Relaxed structures: MoSeTe

In a sheet of MoSeTe, every Mo atom was replaced by Ti, Sn or W. Each began in the structure of MoSeTe, and the atoms and the in-plane lattice relaxed within its symmetry.

A sheet of SnSeTe, unstable to distortion according to a learned potential, relaxed in PBEsol (GPAW):
3
Lattice="3.6504 0 0 -1.8252 3.1613 0 0 0 16.5519" pbc="T T F"
Te 1.825 1.054 6.179
Sn 0 2.108 8.55
Se 1.825 1.054 10.226

A sheet of SnSeTe, held on the lattice of MoSeTe, relaxed in PBEsol (GPAW):
3
Lattice="3.3759 0 0 -1.6879 2.9236 0 0 0 16.4901" pbc="T T F"
Te 1.688 0.975 5.604
Sn 0 1.949 8.654
Se 1.688 0.975 10.609
